Relaxed structures: LuPtSn

One point defect at a time was put into LuPtSn: Pt-on-Sn antisite; Lu vacancy; Sn-on-Pt antisite (next to 3 Lu and 6 Sn). The perfect cell has 27 atoms. Its lattice was held, and the atoms relaxed.

LuPtSn (P31m), relaxed in r2SCAN:
{"group": "P31m", "cell": {"a": 7.4, "c": 3.945}, "sites": [["Lu", "3c", 0, 0.4035, 0.0001], ["Pt", "1a", 0, 0, 0.9995], ["Pt", "2b", "1/3", "2/3", 0.5006], ["Sn", "3c", 0, 0.7387, 0.4996]]}

LuPtSn (P31m), relaxed in PBEsol:
{"group": "P31m", "cell": {"a": 7.368, "c": 3.9}, "sites": [["Lu", "3c", 0, 0.5963, 0.9999], ["Pt", "1a", 0, 0, 0.0005], ["Pt", "2b", "1/3", "2/3", 0.4994], ["Sn", "3c", 0, 0.2616, 0.5003]]}

A neutral Pt-on-Sn antisite in LuPtSn (P31m), 27-atom cell, relaxed in r2SCAN (doubtful: the result may have an error that comes from the set-up or the analysis):
27
Lattice="7.4003 0 3.9452 -3.7002 6.4089 3.9452 -3.7002 -6.4089 3.9452" pbc="T T T"
Lu 3.074 0 3.841
Lu -1.529 -2.591 3.947
Pt -0.035 0 3.944
Lu -1.529 2.591 3.947
Pt -0.097 -4.17 5.944
Pt -3.697 -2.129 5.927
Pt 3.713 -2.148 5.886
Sn 0.997 -1.664 5.881
Sn 5.469 0 5.862
Sn 0.997 1.664 5.881
Pt -3.697 2.129 5.927
Pt 3.713 2.148 5.886
Pt -0.097 4.17 5.944
Sn -2.769 -4.702 5.963
Sn -1.936 0 5.951
Sn -2.769 4.702 5.963
Lu 2.174 -3.935 7.774
Lu 2.174 3.935 7.774
Pt -7.286 0 7.903
Pt 0.106 0 7.879
Lu 3.03 0 7.882
Lu -1.523 -2.438 8.001
Lu -4.307 0 8.009
Lu -1.523 2.438 8.001
Sn 0.988 -1.669 9.854
Pt -2.03 0 9.88
Sn 0.988 1.669 9.854

A neutral Pt-on-Sn antisite in LuPtSn (P31m), 27-atom cell, relaxed in PBEsol (doubtful: the result may have an error that comes from the set-up or the analysis):
27
Lattice="7.3681 0 3.8998 -3.6841 6.381 3.8998 -3.6841 -6.381 3.8998" pbc="T T T"
Lu 3.059 0 3.804
Lu -1.518 -2.583 3.901
Pt -0.033 0 3.897
Lu -1.518 2.583 3.901
Pt 3.696 -2.136 5.821
Sn 0.988 -1.657 5.821
Sn 5.444 0 5.795
Sn 0.988 1.657 5.821
Pt 3.696 2.136 5.821
Sn -2.751 -4.684 5.887
Pt -0.088 -4.164 5.876
Pt -3.679 -2.12 5.854
Sn -1.926 0 5.881
Pt -3.679 2.12 5.854
Pt -0.088 4.164 5.876
Sn -2.751 4.684 5.887
Lu 2.163 -3.911 7.689
Lu 2.163 3.911 7.689
Pt -7.271 0 7.803
Pt 0.086 0 7.799
Lu 3.017 0 7.79
Lu -1.521 -2.435 7.907
Lu -4.288 0 7.91
Lu -1.521 2.435 7.907
Sn 0.986 -1.668 9.74
Sn 0.986 1.668 9.74
Pt -2.011 0 9.77

A neutral Lu vacancy in LuPtSn (P31m), 27-atom cell, relaxed in r2SCAN:
26
Lattice="7.4003 0 3.9452 -3.7002 6.4089 3.9452 -3.7002 -6.4089 3.9452" pbc="T T T"
Lu -1.445 -2.609 3.929
Pt 7.324 0 3.923
Lu -1.445 2.609 3.929
Pt -0.015 0 3.951
Lu 2.991 0 3.972
Pt -3.659 -2.23 5.806
Pt -3.659 2.23 5.806
Sn -2.65 -4.797 5.871
Pt 3.703 -2.148 5.919
Sn 0.96 -1.647 5.927
Sn 5.464 0 5.942
Sn 0.96 1.647 5.927
Pt 3.703 2.148 5.919
Sn -2.65 4.797 5.871
Pt 0.028 -4.203 6.03
Sn -2.061 0 5.967
Pt 0.028 4.203 6.03
Lu 2.218 -3.828 7.889
Lu -1.537 -2.59 7.9
Pt -0.069 0 7.903
Lu 2.972 0 7.887
Lu -1.537 2.59 7.9
Lu 2.218 3.828 7.889
Sn -2.075 0 9.793
Sn 1.022 -1.636 9.895
Sn 1.022 1.636 9.895

A neutral Lu vacancy in LuPtSn (P31m), 27-atom cell, relaxed in PBEsol:
26
Lattice="7.3681 0 3.8998 -3.6841 6.381 3.8998 -3.6841 -6.381 3.8998" pbc="T T T"
Lu -1.434 -2.595 3.883
Pt -0.009 0 3.906
Lu 2.984 0 3.926
Pt 7.28 0 3.873
Lu -1.434 2.595 3.883
Pt -3.643 -2.218 5.74
Pt -3.643 2.218 5.74
Sn -2.639 -4.776 5.792
Sn -2.639 4.776 5.792
Pt 3.685 -2.139 5.857
Sn 0.959 -1.641 5.864
Sn -2.051 0 5.908
Sn 5.436 0 5.876
Sn 0.959 1.641 5.864
Pt 3.685 2.139 5.857
Pt 0.024 -4.187 5.952
Pt 0.024 4.187 5.952
Lu 2.201 -3.81 7.799
Lu -1.53 -2.585 7.81
Pt -0.059 0 7.817
Lu 2.967 0 7.8
Lu -1.53 2.585 7.81
Lu 2.201 3.81 7.799
Sn -2.071 0 9.67
Sn 1.02 -1.634 9.788
Sn 1.02 1.634 9.788

A neutral Sn-on-Pt antisite (next to 3 Lu and 6 Sn) in LuPtSn (P31m), 27-atom cell, relaxed in r2SCAN:
{"group": "R3m", "cell": {"a": 12.818, "c": 11.836}, "sites": [["Lu", "9b", 0.1978, 0.3956, 0.6607], ["Lu", "9b", 0.1994, 0.3987, 0.001], ["Lu", "9b", 0.2011, 0.4021, 0.3367], ["Pt", "3a", 0, 0, 0.3316], ["Pt", "3a", 0, 0, 0.6687], ["Pt", "18c", 0.0003, 0.332, 0.5], ["Sn", "3a", 0, 0, 0.0023], ["Sn", "9b", 0.0862, 0.1723, 0.499], ["Sn", "9b", 0.0918, 0.1835, 0.1776], ["Sn", "9b", 0.0919, 0.1838, 0.8242]]}

A neutral Sn-on-Pt antisite (next to 3 Lu and 6 Sn) in LuPtSn (P31m), 27-atom cell, relaxed in PBEsol:
{"group": "R3m", "cell": {"a": 12.762, "c": 11.7}, "sites": [["Lu", "9b", 0.198, 0.3959, 0.6612], ["Lu", "9b", 0.1991, 0.3983, 0.0008], ["Lu", "9b", 0.201, 0.4021, 0.3366], ["Pt", "3a", 0, 0, 0.3318], ["Pt", "3a", 0, 0, 0.6685], ["Pt", "18c", 0.0002, 0.3321, 0.4999], ["Sn", "3a", 0, 0, 0.0021], ["Sn", "9b", 0.0864, 0.1727, 0.499], ["Sn", "9b", 0.0916, 0.1832, 0.1777], ["Sn", "9b", 0.0917, 0.1834, 0.8241]]}
